Crystal record: La4NiMn2O10 (I4/mmm)

The starting structure is that of La4Ni3O10 (I4/mmm), with the Ni on one of its sites replaced by Mn.

VASP relaxed the atoms and the lattice in PBE+U, with PBE PAW potentials (O, Mn_pv, Ni_pv, La), a 520 eV cutoff, Gaussian smearing of 0.05 eV, U = 3.9 eV on Mn d, U = 6.2 eV on Ni d and 6×6×6 k-points along the computed cell's own vectors. r2SCAN was run once at that geometry, with no U, from the same starting spins. The spins are collinear and spin–orbit coupling is left out, so no moment has an orbital part. An atom's moment is the part within a sphere round it, so the atoms' moments needn't add up to the cell's. In a test, such moments on V to Ni lay typically 0.2 to 0.4 μB from measured ordered moments. In a test, a search of spin orders like the one below ended with antiparallel spins for three in four known antiferromagnets, and with parallel ones for seven in eight ferromagnets.

Computing times, on virtual CPUs of a shared Intel Xeon server
Method | k-points | Work | Runs | Total CPU time
PBE+U (VASP) | 6×6×6 | 1 cell of 17 atoms, relaxed | 18 | 26 h
r2SCAN (VASP) | 6×6×6 | 1 cell of 17 atoms, fixed geometry | 1 | 1.9 h
A total includes any relaxation, mostly from another method's geometry, and further runs for band edges, spin states, other properties or references, whose cells and meshes can differ.

A machine-learned potential finds that the relaxed structure, once disturbed, distorts and gains about 21 meV per atom or more. In a metal, r2SCAN tends to overstate moments. The PBE+U formation energy is against the pure elements, each relaxed by the same method but with no U on Mn or Ni. It includes the fitted corrections of Wang et al. (2021) that the Materials Project uses: −0.687 eV for each O, −1.668 eV for each Mn and −2.541 eV for each Ni. In a test on known compounds, such values lay typically 0.05 eV per atom from measured enthalpies, and over 0.18 in one case of ten. It doesn't show whether the crystal is stable against other compounds.

Property | Method and value
Net spin moment of the 17-atom cell | PBE+U gives 10.00 μB, r2SCAN gives 10.00 μB
Formation energy | PBE+U gives −2.962 eV/atom
Volume | PBE+U gives 12.99 Å³ per atom

In PBE+U the state given has parallel spins, and no gap or one of under 0.1 eV. Its spins started with sizes of 5 μB on Mn and 1 μB on Ni. The crystal was first relaxed from a start with parallel spins, and two other patterns of signs were then tried at that geometry. The first state is the one given. The nearest other had antiparallel spins that don't cancel, with a net moment of 1.90 μB for this cell, and lay 22 meV per atom of Mn or Ni above it. An order that wasn't tried may lie lower. The relaxation kept the symmetry of the atoms and their starting spins. Any distortions of under 0.02 Å were then averaged out.

The crystal is tetragonal (I4/mmm). Its 17-atom cell in POSCAR format:
La4NiMn2O10
1.0
0 -3.9457 0
-3.9457 0 0
1.9728 -1.9728 -14.188
O Mn Ni La
10 2 1 4
Direct
0.2176 0.7824 0.5647
0.7824 0.2176 0.4353
0.3563 0.1437 0.2874
0.1437 0.3563 0.7126
0.6437 0.8563 0.7126
0.8563 0.6437 0.2874
0.0718 0.9282 0.8565
0 0.5 0
0.9282 0.0718 0.1435
0.5 0 0
0.1411 0.8589 0.7179
0.8589 0.1411 0.2821
0 0 0
0.3005 0.6995 0.3991
0.6995 0.3005 0.6009
0.4376 0.5624 0.1247
0.5624 0.4376 0.8753

Spin moments in μB, in the same order of atoms:
PBE+U: −0.02 −0.02 −0.01 −0.01 −0.01 −0.01 0.00 0.04 0.00 0.04 3.98 3.98 1.73 0.01 0.01 0.01 0.01
r2SCAN: 0.01 0.01 0.04 0.04 0.04 0.04 0.06 0.08 0.06 0.08 3.81 3.81 1.59 0.01 0.01 0.00 0.00